Relaxed structures: SnZrS3

In SnZrS3, one Zr atom in 8 was replaced by Ta, Pb or Bi. All runs used one cell of 40 atoms, in which the atoms and the lattice relaxed.

SnZrS3 (Pnma), relaxed in PBEsol:
{"group": "Pnma", "cell": {"a": 9.186, "b": 3.696, "c": 13.616}, "sites": [["S", "4c", 0.0089, 0.25, 0.8904], ["S", "4c", 0.1677, 0.25, 0.4885], ["S", "4c", 0.2281, 0.75, 0.7169], ["Sn", "4c", 0.0403, 0.25, 0.67], ["Zr", "4c", 0.1631, 0.25, 0.0466]]}

SnZrS3 (Pnma), relaxed in r2SCAN+SOC:
{"group": "Pnma", "cell": {"a": 9.467, "b": 3.743, "c": 14.11}, "sites": [["S", "4c", 0.013, 0.25, 0.8942], ["S", "4c", 0.1755, 0.25, 0.4956], ["S", "4c", 0.2328, 0.75, 0.7144], ["Sn", "4c", 0.0546, 0.25, 0.6692], ["Zr", "4c", 0.1582, 0.25, 0.0492]]}

SnZrS3 (Pnma), relaxed in r2SCAN0:
{"group": "Pnma", "cell": {"a": 9.441, "b": 3.726, "c": 14.241}, "sites": [["S", "4c", 0.0151, 0.75, 0.8956], ["S", "4c", 0.1765, 0.75, 0.4977], ["S", "4c", 0.2334, 0.25, 0.7131], ["Sn", "4c", 0.0563, 0.75, 0.6676], ["Zr", "4c", 0.1568, 0.75, 0.0507]]}

Ta substituting for Zr in SnZrS3 (Pnma), 1 in 8, relaxed in r2SCAN:
40
Lattice="0 -7.4165 0 9.4524 0 -0.0422 -0.0622 3.7082 14.062" pbc="T T T"
S 3.072 -4.64 0.048
S 3.072 -0.922 0.048
Zr 7.96 -4.635 0.652
Zr 7.96 -0.928 0.652
S 0.14 -6.489 1.487
S 0.142 -2.781 1.496
Sn 5.234 -6.489 2.31
Sn 5.23 -2.781 2.332
S 6.927 -4.636 2.983
S 6.927 -0.926 2.983
S 2.215 -4.648 4.014
S 2.215 -0.914 4.014
Sn 0.52 -2.781 4.603
Sn 0.494 0.927 4.647
S 4.837 -2.781 5.523
S 4.898 0.927 5.588
Zr 3.215 -4.63 6.359
Zr 3.215 -0.932 6.359
S 7.712 -4.723 6.945
S 7.712 -0.839 6.945
S 1.618 -2.781 7.106
S 1.634 0.927 7.105
Zr 6.157 -2.781 7.712
Ta 6.167 0.927 7.705
S 4.596 -4.696 8.534
S 4.596 -0.867 8.534
Sn 8.901 -4.653 9.379
Sn 8.901 -0.909 9.379
S 7.236 -2.781 10.025
S 7.139 0.927 9.959
S 2.458 -2.781 11.006
S 2.46 0.927 11.02
Sn 4.154 -0.928 11.671
Sn 4.154 2.782 11.671
S 9.24 -0.92 12.501
S 9.24 2.774 12.501
Zr 1.416 -2.781 13.342
Zr 1.427 0.927 13.354
S 6.305 -2.781 13.95
S 6.306 0.927 13.953

Ta substituting for Zr in SnZrS3 (Pnma), 1 in 8, relaxed in PBEsol:
40
Lattice="0 -7.321 0 9.1485 0 -0.0364 -0.0537 3.6605 13.609" pbc="T T T"
S 3.04 -4.58 0.135
S 3.04 -0.91 0.135
Zr 7.661 -4.576 0.611
Zr 7.661 -0.915 0.611
S 0.106 -6.406 1.495
S 0.107 -2.745 1.498
Sn 4.933 -6.406 2.261
Sn 4.928 -2.745 2.286
S 6.664 -4.577 2.932
S 6.664 -0.914 2.932
S 2.094 -4.59 3.855
S 2.094 -0.901 3.855
Sn 0.369 -2.745 4.455
Sn 0.336 0.915 4.505
S 4.661 -2.745 5.292
S 4.716 0.915 5.344
Zr 3.08 -4.571 6.179
Zr 3.08 -0.92 6.179
S 7.541 -4.662 6.632
S 7.541 -0.829 6.632
S 1.492 -2.745 6.965
S 1.515 0.915 6.969
Zr 6.013 -2.745 7.436
Ta 6.006 0.915 7.43
S 4.479 -4.633 8.311
S 4.479 -0.858 8.311
Sn 8.777 -4.585 9.065
Sn 8.777 -0.906 9.065
S 7.062 -2.745 9.728
S 6.989 0.915 9.655
S 2.422 -2.745 10.619
S 2.421 0.915 10.631
Sn 4.153 -0.915 11.289
Sn 4.153 2.745 11.289
S 8.972 -0.909 12.056
S 8.972 2.74 12.056
Zr 1.41 -2.745 12.945
Zr 1.422 0.915 12.953
S 6.033 -2.745 13.425
S 6.035 0.915 13.429

Ta substituting for Zr in SnZrS3 (Pnma), 1 in 8, relaxed in HSE06:
40
Lattice="0 -7.3823 0 9.5059 0 -0.0502 -0.0737 3.6911 14.2403" pbc="T T T"
S 3.062 -4.618 0.033
S 3.062 -0.919 0.033
Zr 8.027 -4.613 0.659
Zr 8.027 -0.924 0.659
S 0.153 -6.46 1.483
S 0.154 -2.768 1.489
Sn 5.319 -6.46 2.311
Sn 5.316 -2.768 2.332
S 7.01 -4.615 2.983
S 7.01 -0.921 2.983
S 2.265 -4.626 4.085
S 2.265 -0.911 4.085
Sn 0.576 -2.768 4.693
Sn 0.552 0.923 4.727
S 4.872 -2.768 5.603
S 4.929 0.923 5.665
Zr 3.257 -4.612 6.423
Zr 3.257 -0.924 6.423
S 7.708 -4.702 7.051
S 7.708 -0.835 7.051
S 1.655 -2.768 7.165
S 1.67 0.923 7.169
Zr 6.167 -2.768 7.814
Ta 6.15 0.923 7.822
S 4.594 -4.669 8.623
S 4.594 -0.867 8.623
Sn 8.889 -4.63 9.458
Sn 8.889 -0.906 9.458
S 7.231 -2.768 10.121
S 7.137 0.923 10.06
S 2.424 -2.768 11.18
S 2.424 0.923 11.19
Sn 4.115 -0.923 11.852
Sn 4.115 2.769 11.852
S 9.273 -0.918 12.676
S 9.273 2.764 12.676
Zr 1.394 -2.768 13.504
Zr 1.402 0.923 13.513
S 6.36 -2.768 14.135
S 6.361 0.923 14.141

Pb substituting for Zr in SnZrS3 (Pnma), 1 in 8, relaxed in r2SCAN:
40
Lattice="0 -7.5374 0 9.4971 0 -0.0122 -0.0152 3.7687 14.0366" pbc="T T T"
S 3.078 -4.71 0.084
S 3.078 -0.943 0.084
Zr 7.994 -4.716 0.666
Zr 7.994 -0.937 0.666
S 0.105 -6.595 1.495
S 0.107 -2.827 1.5
Sn 5.283 -6.595 2.401
Sn 5.275 -2.827 2.36
S 6.961 -4.704 3.004
S 6.961 -0.949 3.004
S 2.162 -4.741 4.007
S 2.162 -0.912 4.007
Sn 0.505 -2.827 4.56
Sn 0.448 0.942 4.686
S 4.805 -2.827 5.532
S 4.786 0.942 5.454
Zr 3.182 -4.682 6.341
Zr 3.182 -0.971 6.341
S 7.892 -4.586 6.918
S 7.892 -1.067 6.918
S 1.604 -2.827 7.056
S 1.633 0.942 7.102
Pb 6.283 0.942 7.641
Zr 6.223 -2.827 7.733
S 4.56 -4.671 8.511
S 4.56 -0.982 8.511
Sn 9.048 -4.637 9.365
Sn 9.048 -1.016 9.365
S 7.28 -2.827 10.039
S 7.448 0.942 10.008
S 2.539 -2.827 11.042
S 2.52 0.942 11.038
Sn 4.218 -0.938 11.652
Sn 4.218 2.822 11.652
S 9.384 -0.94 12.546
S 9.384 2.825 12.546
Zr 1.5 -2.827 13.372
Zr 1.503 0.942 13.366
S 6.412 -2.827 13.963
S 6.418 0.942 13.951

Pb substituting for Zr in SnZrS3 (Pnma), 1 in 8, relaxed in PBEsol:
40
Lattice="0 -7.4583 0 9.235 0 -0.0231 -0.0315 3.7291 13.5162" pbc="T T T"
S 3.069 -4.662 0.182
S 3.069 -0.932 0.182
Zr 7.735 -4.667 0.581
Zr 7.735 -0.927 0.581
S 0.056 -6.526 1.487
S 0.055 -2.797 1.487
Sn 5.011 -6.526 2.287
Sn 5.007 -2.797 2.253
S 6.722 -4.655 2.905
S 6.722 -0.938 2.905
S 1.993 -4.695 3.848
S 1.993 -0.899 3.848
Sn 0.313 -2.797 4.454
Sn 0.257 0.932 4.543
S 4.567 0.932 5.183
S 4.599 -2.797 5.26
Zr 3.032 -4.638 6.143
Zr 3.032 -0.956 6.143
S 7.762 -4.472 6.538
S 7.762 -1.121 6.538
S 1.497 -2.797 6.918
S 1.496 0.932 6.955
Pb 6.236 0.932 7.273
Zr 6.054 -2.797 7.403
S 4.484 -4.641 8.227
S 4.484 -0.953 8.227
Sn 8.925 -4.578 9.049
Sn 8.925 -1.015 9.049
S 7.105 -2.797 9.697
S 7.315 0.932 9.684
S 2.494 -2.797 10.592
S 2.476 0.932 10.592
Sn 4.215 -0.929 11.186
Sn 4.215 2.793 11.186
S 9.168 -0.931 12.012
S 9.168 2.796 12.012
Zr 1.495 -2.797 12.922
Zr 1.498 0.932 12.915
S 6.162 -2.797 13.313
S 6.164 0.932 13.304

Pb substituting for Zr in SnZrS3 (Pnma), 1 in 8, relaxed in r2SCAN0:
40
Lattice="0 -7.4932 0 9.4587 0 -0.0154 -0.0196 3.7466 14.2158" pbc="T T T"
S 3.054 -4.684 0.045
S 3.054 -0.936 0.045
Zr 7.974 -4.685 0.701
Zr 7.974 -0.934 0.701
S 0.13 -6.557 1.49
S 0.132 -2.81 1.496
Sn 5.276 -6.557 2.386
Sn 5.267 -2.81 2.369
S 6.939 -4.678 3.018
S 6.939 -0.941 3.018
S 2.187 -4.706 4.075
S 2.187 -0.914 4.075
Sn 0.524 -2.81 4.647
Sn 0.49 0.937 4.743
S 4.823 -2.81 5.631
S 4.827 0.937 5.575
Zr 3.19 -4.654 6.398
Zr 3.19 -0.966 6.398
S 7.836 -4.595 7.052
S 1.613 -2.81 7.118
S 7.836 -1.025 7.052
S 1.64 0.937 7.146
Pb 6.211 0.937 7.762
Zr 6.187 -2.81 7.858
S 4.52 -4.649 8.603
S 4.52 -0.97 8.603
Sn 8.986 -4.622 9.453
Sn 8.986 -0.998 9.453
S 7.25 -2.81 10.143
S 7.368 0.937 10.078
S 2.51 -2.81 11.2
S 2.496 0.937 11.198
Sn 4.173 -0.933 11.832
Sn 4.173 2.807 11.832
S 9.307 -0.934 12.725
S 9.307 2.807 12.725
Zr 1.466 -2.81 13.51
Zr 1.471 0.937 13.509
S 6.383 -2.81 14.174
S 6.386 0.937 14.168

Pb substituting for Zr in SnZrS3 (Pnma), 1 in 8, relaxed in HSE06:
40
Lattice="0 -7.5044 0 9.5561 0 -0.0171 -0.0223 3.7522 14.1917" pbc="T T T"
S 3.059 -4.69 0.065
S 3.059 -0.938 0.065
Zr 8.068 -4.694 0.685
Zr 8.068 -0.935 0.685
S 0.119 -6.566 1.493
S 0.121 -2.814 1.499
Sn 5.367 -6.566 2.377
Sn 5.362 -2.814 2.354
S 7.041 -4.686 3.008
S 7.041 -0.943 3.008
S 2.233 -4.719 4.082
S 2.233 -0.91 4.082
Sn 0.565 -2.814 4.646
Sn 0.521 0.938 4.751
S 4.844 -2.814 5.621
S 4.841 0.938 5.551
Zr 3.223 -4.659 6.416
Zr 3.223 -0.97 6.416
S 7.905 -4.571 7.009
S 7.905 -1.057 7.009
S 1.64 -2.814 7.13
S 1.671 0.938 7.166
Pb 6.294 0.938 7.7
Zr 6.229 -2.814 7.834
S 4.583 -4.66 8.59
S 4.583 -0.968 8.59
Sn 9.049 -4.614 9.429
Sn 9.049 -1.015 9.429
S 7.444 0.938 10.045
S 7.288 -2.814 10.124
S 2.498 -2.814 11.184
S 2.484 0.938 11.182
Sn 4.173 -0.935 11.813
Sn 4.173 2.811 11.813
S 9.413 -0.936 12.698
S 9.413 2.812 12.698
Zr 1.469 -2.814 13.502
Zr 1.473 0.938 13.5
S 6.475 -2.814 14.127
S 6.479 0.938 14.12

Bi substituting for Zr in SnZrS3 (Pnma), 1 in 8, relaxed in r2SCAN:
40
Lattice="0 -7.5822 0 9.4343 0 0.033 0.0509 3.7911 14.0028" pbc="T T T"
S 3.09 -4.735 0.07
S 3.09 -0.952 0.07
Zr 7.944 -4.74 0.677
Zr 7.944 -0.946 0.677
S 0.099 -6.634 1.487
S 0.096 -2.843 1.479
Sn 5.208 -6.634 2.373
Sn 5.219 -2.843 2.372
S 6.886 -4.741 3.009
S 6.886 -0.946 3.009
S 2.003 -4.727 4.072
S 2.003 -0.96 4.072
Sn 0.38 -2.843 4.819
Sn 0.392 0.948 4.803
S 4.669 0.948 5.381
S 4.8 -2.843 5.494
Zr 3.213 -4.739 6.334
Zr 3.213 -0.948 6.334
S 7.964 -4.584 6.918
S 7.964 -1.103 6.918
S 1.655 -2.843 7.127
S 1.654 0.948 7.157
Zr 6.274 -2.843 7.66
Bi 6.3 0.948 7.671
S 4.585 -4.643 8.494
S 4.585 -1.044 8.494
Sn 9.068 -4.681 9.4
Sn 9.068 -1.005 9.4
S 7.325 -2.843 10.016
S 7.52 0.948 10.108
S 2.592 -2.843 11.006
S 2.586 0.948 10.995
Sn 4.273 -0.946 11.579
Sn 4.273 2.842 11.579
S 9.423 -0.954 12.544
S 9.423 2.849 12.544
Zr 1.576 -2.843 13.37
Zr 1.57 0.948 13.357
S 6.449 -2.843 13.92
S 6.44 0.948 13.927

Bi substituting for Zr in SnZrS3 (Pnma), 1 in 8, relaxed in PBEsol:
40
Lattice="0 -7.4883 0 9.2201 0 -0.0067 -0.0074 3.7441 13.5001" pbc="T T T"
S 3.071 -4.677 0.191
S 3.071 -0.939 0.191
Zr 7.718 -4.682 0.573
Zr 7.718 -0.935 0.573
S 0.031 -6.552 1.491
S 0.03 -2.808 1.487
Sn 4.983 -6.552 2.252
Sn 4.993 -2.808 2.261
S 6.695 -4.682 2.896
S 6.695 -0.934 2.896
S 1.899 -4.673 3.865
S 1.899 -0.943 3.865
Sn 0.232 -2.808 4.577
Sn 0.24 0.936 4.587
S 4.493 0.936 5.131
S 4.616 -2.808 5.224
Zr 3.065 -4.68 6.113
Zr 3.065 -0.936 6.113
S 7.811 -4.52 6.542
S 7.811 -1.096 6.542
S 1.532 -2.808 6.928
S 1.524 0.936 6.963
Zr 6.137 -2.808 7.329
Bi 6.184 0.936 7.366
S 4.485 -4.582 8.223
S 4.485 -1.034 8.223
Sn 8.973 -4.621 9.037
Sn 8.973 -0.995 9.037
S 7.193 -2.808 9.647
S 7.394 0.936 9.766
S 2.496 -2.808 10.594
S 2.496 0.936 10.586
Sn 4.226 -0.936 11.165
Sn 4.226 2.809 11.165
S 9.203 -0.94 12.015
S 9.203 2.812 12.015
Zr 1.518 -2.808 12.945
Zr 1.514 0.936 12.932
S 6.182 -2.808 13.277
S 6.174 0.936 13.282

Bi substituting for Zr in SnZrS3 (Pnma), 1 in 8, relaxed in r2SCAN+SOC:
40
Lattice="0 -7.5815 0 9.4366 0 0.0327 0.0504 3.7907 14.0112" pbc="T T T"
S 3.089 -4.735 0.068
S 3.089 -0.951 0.068
Zr 7.946 -4.74 0.677
Zr 7.946 -0.946 0.677
S 0.099 -6.634 1.486
S 0.097 -2.843 1.479
Sn 5.212 -6.634 2.376
Sn 5.223 -2.843 2.372
S 6.889 -4.74 3.011
S 6.889 -0.946 3.011
S 2.004 -4.727 4.074
S 2.004 -0.96 4.074
Sn 0.385 -2.843 4.821
Sn 0.394 0.948 4.808
S 4.667 0.948 5.38
S 4.803 -2.843 5.498
Zr 3.215 -4.739 6.337
Zr 3.215 -0.947 6.337
S 7.969 -4.58 6.925
S 7.969 -1.106 6.925
S 1.657 -2.843 7.129
S 1.655 0.948 7.16
Zr 6.271 -2.843 7.667
Bi 6.309 0.948 7.678
S 4.584 -4.641 8.498
S 4.584 -1.045 8.498
Sn 9.07 -4.679 9.405
Sn 9.07 -1.007 9.405
S 7.327 -2.843 10.022
S 7.523 0.948 10.116
S 2.589 -2.843 11.012
S 2.584 0.948 11.001
Sn 4.27 -0.946 11.586
Sn 4.27 2.842 11.586
S 9.422 -0.953 12.551
S 9.422 2.848 12.551
Zr 1.573 -2.843 13.376
Zr 1.568 0.948 13.365
S 6.45 -2.843 13.929
S 6.441 0.948 13.936

Bi substituting for Zr in SnZrS3 (Pnma), 1 in 8, relaxed in HSE06:
40
Lattice="0 -7.5544 0 9.5251 0 0.0171 0.0269 3.7772 14.2556" pbc="T T T"
S 3.081 -4.716 0.018
S 3.081 -0.95 0.018
Zr 8.085 -4.719 0.644
Zr 8.085 -0.947 0.644
S 0.142 -6.61 1.418
S 0.138 -2.833 1.403
Sn 5.354 -6.61 2.248
Sn 5.358 -2.833 2.28
S 7.012 -4.726 2.948
S 7.012 -0.94 2.948
S 1.793 -4.646 4.352
S 1.793 -1.02 4.352
Sn 0.298 0.944 5.187
Sn 0.321 -2.833 5.446
S 4.62 0.944 5.419
S 4.8 -2.833 5.601
Zr 3.253 -4.739 6.44
Zr 3.253 -0.927 6.44
S 8.046 -4.518 6.986
S 8.046 -1.148 6.986
S 1.728 0.944 7.387
S 1.804 -2.833 7.476
Bi 6.338 0.944 7.741
Zr 6.301 -2.833 7.772
S 4.669 -4.661 8.579
S 4.669 -1.005 8.579
Sn 9.118 -4.644 9.551
Sn 9.118 -1.022 9.551
S 7.313 -2.833 10.096
S 7.534 0.944 10.135
S 2.608 -2.833 11.21
S 2.59 0.944 11.196
Sn 4.268 -0.938 11.851
Sn 4.268 2.827 11.851
S 9.481 -0.952 12.711
S 9.481 2.841 12.711
Zr 1.555 -2.833 13.522
Zr 1.542 0.944 13.506
S 6.55 -2.833 14.117
S 6.537 0.944 14.133
